Relaxed structures: InP

A uniaxial stress strained InP along [110]. Positive strain is tensile. The atoms and the rest of the lattice relaxed, so that the only stress is the imposed one.

InP (Fm-3m), relaxed in GAM (VASP):
{"group": "Fm-3m", "cell": {"a": 5.577}, "sites": [["In", "4a", 0, 0, 0], ["P", "4b", 0, 0, 0.5]]}

InP (Fm-3m), relaxed in r2SCAN+D3(BJ) (GPAW):
{"group": "Fm-3m", "cell": {"a": 5.457}, "sites": [["In", "4a", 0, 0, 0], ["P", "4b", 0, 0, 0.5]]}

InP (Fm-3m), +0.8% uniaxial strain along [110], relaxed in r2SCAN (VASP):
{"group": "Immm", "cell": {"a": 3.874, "b": 3.916, "c": 5.489}, "sites": [["In", "2a", 0, 0, 0], ["P", "2c", 0, 0, 0.5]]}

InP (Fm-3m), +0.8% uniaxial strain along [110], relaxed in PBEsol (Quantum ESPRESSO):
{"group": "Immm", "cell": {"a": 3.842, "b": 3.886, "c": 5.444}, "sites": [["In", "2a", 0, 0, 0], ["P", "2c", 0, 0, 0.5]]}

InP (Fm-3m), +0.8% uniaxial strain along [110], relaxed in GAM (VASP):
{"group": "Immm", "cell": {"a": 3.937, "b": 3.975, "c": 5.567}, "sites": [["In", "2a", 0, 0, 0], ["P", "2c", 0, 0, 0.5]]}

InP (Fm-3m), +0.8% uniaxial strain along [110], relaxed in HSE06 (VASP):
{"group": "Immm", "cell": {"a": 3.861, "b": 3.904, "c": 5.464}, "sites": [["In", "2a", 0, 0, 0], ["P", "2c", 0, 0, 0.5]]}

InP (Fm-3m), +0.8% uniaxial strain along [110], relaxed in LDA (SIESTA):
{"group": "Immm", "cell": {"a": 3.84, "b": 3.884, "c": 5.441}, "sites": [["In", "2a", 0, 0, 0], ["P", "2c", 0, 0, 0.5]]}

InP (Fm-3m), +1.6% uniaxial strain along [110], relaxed in r2SCAN (VASP):
{"group": "Immm", "cell": {"a": 3.862, "b": 3.948, "c": 5.482}, "sites": [["In", "2a", 0, 0, 0], ["P", "2c", 0, 0, 0.5]]}

InP (Fm-3m), +1.6% uniaxial strain along [110], relaxed in PBEsol (Quantum ESPRESSO):
{"group": "Immm", "cell": {"a": 3.829, "b": 3.917, "c": 5.434}, "sites": [["In", "2a", 0, 0, 0], ["P", "2c", 0, 0, 0.5]]}

InP (Fm-3m), +1.6% uniaxial strain along [110], relaxed in GAM (VASP):
{"group": "Immm", "cell": {"a": 3.931, "b": 4.007, "c": 5.557}, "sites": [["In", "2a", 0, 0, 0], ["P", "2c", 0, 0, 0.5]]}

InP (Fm-3m), +1.6% uniaxial strain along [110], relaxed in HSE06 (VASP):
{"group": "Immm", "cell": {"a": 3.846, "b": 3.935, "c": 5.458}, "sites": [["In", "2a", 0, 0, 0], ["P", "2c", 0, 0, 0.5]]}

InP (Fm-3m), +1.6% uniaxial strain along [110], relaxed in LDA (SIESTA):
{"group": "Immm", "cell": {"a": 3.826, "b": 3.915, "c": 5.431}, "sites": [["In", "2a", 0, 0, 0], ["P", "2c", 0, 0, 0.5]]}

InP (Fm-3m), +2.4% uniaxial strain along [110], relaxed in r2SCAN (VASP):
{"group": "Immm", "cell": {"a": 3.851, "b": 3.979, "c": 5.475}, "sites": [["In", "2a", 0, 0, 0], ["P", "2c", 0, 0, 0.5]]}

InP (Fm-3m), +2.4% uniaxial strain along [110], relaxed in PBEsol (Quantum ESPRESSO):
{"group": "Immm", "cell": {"a": 3.815, "b": 3.948, "c": 5.426}, "sites": [["In", "2a", 0, 0, 0], ["P", "2c", 0, 0, 0.5]]}

InP (Fm-3m), +2.4% uniaxial strain along [110], relaxed in GAM (VASP):
{"group": "Immm", "cell": {"a": 3.926, "b": 4.038, "c": 5.544}, "sites": [["In", "2a", 0, 0, 0], ["P", "2c", 0, 0, 0.5]]}

InP (Fm-3m), +2.4% uniaxial strain along [110], relaxed in r2SCAN+D3(BJ) (GPAW):
{"group": "Immm", "cell": {"a": 3.822, "b": 3.952, "c": 5.438}, "sites": [["In", "2a", 0, 0, 0], ["P", "2c", 0, 0, 0.5]]}

InP (Fm-3m), +2.4% uniaxial strain along [110], relaxed in HSE06 (VASP):
{"group": "Immm", "cell": {"a": 3.827, "b": 3.966, "c": 5.454}, "sites": [["In", "2a", 0, 0, 0], ["P", "2c", 0, 0, 0.5]]}

InP (Fm-3m), +2.4% uniaxial strain along [110], relaxed in LDA (SIESTA):
{"group": "Immm", "cell": {"a": 3.811, "b": 3.946, "c": 5.425}, "sites": [["In", "2a", 0, 0, 0], ["P", "2c", 0, 0, 0.5]]}

InP (Fm-3m), +2.4% uniaxial strain along [110], other dimensions held, relaxed in r2SCAN (VASP):
{"group": "Immm", "cell": {"a": 3.885, "b": 3.979, "c": 5.495}, "sites": [["In", "2a", 0, 0, 0], ["P", "2c", 0, 0, 0.5]]}

InP (Fm-3m), +2.4% uniaxial strain along [110], other dimensions held, relaxed in PBEsol (Quantum ESPRESSO):
{"group": "Immm", "cell": {"a": 3.855, "b": 3.948, "c": 5.452}, "sites": [["In", "2a", 0, 0, 0], ["P", "2c", 0, 0, 0.5]]}

InP (Fm-3m), +2.4% uniaxial strain along [110], other dimensions held, relaxed in GAM (VASP):
{"group": "Immm", "cell": {"a": 3.944, "b": 4.038, "c": 5.577}, "sites": [["In", "2a", 0, 0, 0], ["P", "2c", 0, 0, 0.5]]}

InP (Fm-3m), +2.4% uniaxial strain along [110], other dimensions held, relaxed in HSE06 (VASP):
{"group": "Immm", "cell": {"a": 3.873, "b": 3.966, "c": 5.477}, "sites": [["In", "2a", 0, 0, 0], ["P", "2c", 0, 0, 0.5]]}

InP (Fm-3m), +2.4% uniaxial strain along [110], other dimensions held, relaxed in LDA (SIESTA):
{"group": "Immm", "cell": {"a": 3.854, "b": 3.946, "c": 5.45}, "sites": [["In", "2a", 0, 0, 0], ["P", "2c", 0, 0, 0.5]]}
